Relaxed structures: Ga3NAs2

Biaxial strain was applied to Ga3NAs2 in the (001) plane. Positive strain is tensile. Indices refer to the conventional cell of the ordered crystal (I-4m2). The atoms and the rest of the lattice relaxed, so that the only stress is the imposed one.

Ga3NAs2 (I-4m2), relaxed in LDA (GPAW):
{"group": "I-4m2", "cell": {"a": 3.734, "c": 15.571}, "sites": [["As", "4e", 0, 0, 0.1554], ["Ga", "2d", 0, 0.5, 0.75], ["Ga", "4f", 0, 0.5, 0.0603], ["N", "2b", 0, 0, 0.5]]}

Ga3NAs2 (I-4m2), -0.8% biaxial strain in the (001) plane, relaxed in r2SCAN (VASP):
{"group": "I-4m2", "cell": {"a": 3.725, "c": 15.792}, "sites": [["As", "4e", 0, 0, 0.1558], ["Ga", "2d", 0, 0.5, 0.75], ["Ga", "4f", 0, 0.5, 0.061], ["N", "2b", 0, 0, 0.5]]}

Ga3NAs2 (I-4m2), -0.8% biaxial strain in the (001) plane, relaxed in PBEsol (VASP):
{"group": "I-4m2", "cell": {"a": 3.721, "c": 15.764}, "sites": [["As", "4e", 0, 0, 0.1556], ["Ga", "2d", 0, 0.5, 0.75], ["Ga", "4f", 0, 0.5, 0.0604], ["N", "2b", 0, 0, 0.5]]}

Ga3NAs2 (I-4m2), -0.8% biaxial strain in the (001) plane, relaxed in LDA (GPAW):
{"group": "I-4m2", "cell": {"a": 3.704, "c": 15.705}, "sites": [["As", "4e", 0, 0, 0.1556], ["Ga", "2d", 0, 0.5, 0.75], ["Ga", "4f", 0, 0.5, 0.0606], ["N", "2b", 0, 0, 0.5]]}

Ga3NAs2 (I-4m2), +0.8% biaxial strain in the (001) plane, relaxed in r2SCAN (VASP):
{"group": "I-4m2", "cell": {"a": 3.785, "c": 15.55}, "sites": [["As", "4e", 0, 0, 0.1556], ["Ga", "2d", 0, 0.5, 0.75], ["Ga", "4f", 0, 0.5, 0.0606], ["N", "2b", 0, 0, 0.5]]}

Ga3NAs2 (I-4m2), +0.8% biaxial strain in the (001) plane, relaxed in PBEsol (VASP):
{"group": "I-4m2", "cell": {"a": 3.781, "c": 15.512}, "sites": [["As", "4e", 0, 0, 0.1553], ["Ga", "2d", 0, 0.5, 0.75], ["Ga", "4f", 0, 0.5, 0.0599], ["N", "2b", 0, 0, 0.5]]}

Ga3NAs2 (I-4m2), +0.8% biaxial strain in the (001) plane, relaxed in LDA (GPAW):
{"group": "I-4m2", "cell": {"a": 3.764, "c": 15.435}, "sites": [["As", "4e", 0, 0, 0.1552], ["Ga", "2d", 0, 0.5, 0.75], ["Ga", "4f", 0, 0.5, 0.06], ["N", "2b", 0, 0, 0.5]]}

Ga3NAs2 (I-4m2), +1.6% biaxial strain in the (001) plane, relaxed in r2SCAN (VASP):
{"group": "I-4m2", "cell": {"a": 3.815, "c": 15.431}, "sites": [["As", "4e", 0, 0, 0.1554], ["Ga", "2d", 0, 0.5, 0.75], ["Ga", "4f", 0, 0.5, 0.0604], ["N", "2b", 0, 0, 0.5]]}

Ga3NAs2 (I-4m2), +1.6% biaxial strain in the (001) plane, relaxed in PBEsol (VASP):
{"group": "I-4m2", "cell": {"a": 3.811, "c": 15.384}, "sites": [["As", "4e", 0, 0, 0.1551], ["Ga", "2d", 0, 0.5, 0.75], ["Ga", "4f", 0, 0.5, 0.0597], ["N", "2b", 0, 0, 0.5]]}

Ga3NAs2 (I-4m2), +1.6% biaxial strain in the (001) plane, relaxed in LDA (GPAW):
{"group": "I-4m2", "cell": {"a": 3.794, "c": 15.299}, "sites": [["As", "4e", 0, 0, 0.155], ["Ga", "2d", 0, 0.5, 0.75], ["Ga", "4f", 0, 0.5, 0.0597], ["N", "2b", 0, 0, 0.5]]}

Ga3NAs2 (I-4m2), +1.6% biaxial strain in the (001) plane, other dimensions held, relaxed in r2SCAN (VASP):
{"group": "I-4m2", "cell": {"a": 3.815, "c": 15.67}, "sites": [["As", "4e", 0, 0, 0.1556], ["Ga", "2d", 0, 0.5, 0.75], ["Ga", "4f", 0, 0.5, 0.0609], ["N", "2b", 0, 0, 0.5]]}

Ga3NAs2 (I-4m2), +1.6% biaxial strain in the (001) plane, other dimensions held, relaxed in PBEsol (VASP):
{"group": "I-4m2", "cell": {"a": 3.811, "c": 15.638}, "sites": [["As", "4e", 0, 0, 0.1554], ["Ga", "2d", 0, 0.5, 0.75], ["Ga", "4f", 0, 0.5, 0.0602], ["N", "2b", 0, 0, 0.5]]}

Ga3NAs2 (I-4m2), +1.6% biaxial strain in the (001) plane, other dimensions held, relaxed in LDA (GPAW):
{"group": "I-4m2", "cell": {"a": 3.794, "c": 15.571}, "sites": [["As", "4e", 0, 0, 0.1553], ["Ga", "2d", 0, 0.5, 0.75], ["Ga", "4f", 0, 0.5, 0.0603], ["N", "2b", 0, 0, 0.5]]}
